Crystal record: Co2NiPtCu6 (Pm)

Co2NiPtCu6 was modelled from CoNiCu3 (R3m; itself made from Cu by substitution) by replacing 50% of the Ni by Pt in an ordered pattern.

Structure relaxed by r2SCAN in a DFT program. Relaxed separately: PBEsol and the machine-learned potential PET-OMat-S.

Computing times, on virtual CPUs of a shared AMD EPYC server
Method | k-points | One run
r2SCAN | 13×8×3 | 5.5 min on 2 CPUs
PBEsol | 13×8×3 | 5.6 min on 2 CPUs
r2SCAN+rVV10 | 13×8×3 | 4.5 min on 2 CPUs
HSE06 | 12×8×3 | 12 min on 16 CPUs
PET-OMat-S | n/a | under 1 s on 1 CPU
PBEsol+DMFT (w2dynamics) | 14×8×4 | not given
One run is the wall time to compute the 10-atom cell from scratch, at fixed geometry with those k-points, plus any analysis of its bands, orbitals and charges, which differs between methods. DMFT's k-points and times are for primitive cells, which can have fewer atoms, and one run covers its bands and all the iterations of its loop.

r2SCAN tends to overstate a metal's moments. Bulk Co2NiPtCu6 was computed with parallel spins. At its relaxed geometry under PBEsol, one antiparallel start ends within 15 meV per magnetic atom, so the true order is left open. That test may not hold for r2SCAN, which finds much larger moments.

The crystal is monoclinic (Pm). Its primitive cell in POSCAR format:
Co2NiPtCu6
1.0
-1.2851 -2.2259 0
-3.7653 2.1739 -0.0354
1.1821 -0.6825 -10.501
Co Pt Ni Cu
2 1 1 6
Direct
0.5 0.1007 0.7983
0 0.599 0.799
0.5 0.9 0.2005
0 0.4 0.2005
0 0.0014 0.9938
0.5 0.4954 0.997
0 0.7983 0.4065
0.5 0.3054 0.4032
0 0.2005 0.6001
0.5 0.6994 0.6012

At 0 K, PBEsol finds no imaginary vibration at the zone centre. Its r2SCAN energy of mixing from CoNiCu3 and CoPtCu3 in the R3m structure is −22 meV/atom.

Property | Method and value
Formation energy (eV/atom) | r2SCAN gives 0.017, PBEsol gives 0.035, PET-OMat-S gives 0.025
Spin moment per atom (μB) | r2SCAN gives 0.35, PBEsol gives 0.31
Volume per atom (Å³) | r2SCAN gives 11.75, PBEsol gives 11.50, PET-OMat-S gives 11.96
Bulk modulus (GPa) | r2SCAN gives 185, PBEsol gives 198, PET-OMat-S gives 167

It has no band gap in r2SCAN. Dynamical mean-field theory (PBEsol+DMFT in w2dynamics; U = 7.3 eV and J = 0.88 eV on Co d; U = 8.5 eV and J = 0.93 eV on Ni d) describes the paramagnet at 600 K. Such results depend on U and J. The paramagnet is a metal whose quasiparticles are damped, so its mass enhancement is rough. It has a mass enhancement of 2.9 and unscreened d moments of up to 1.1 μB.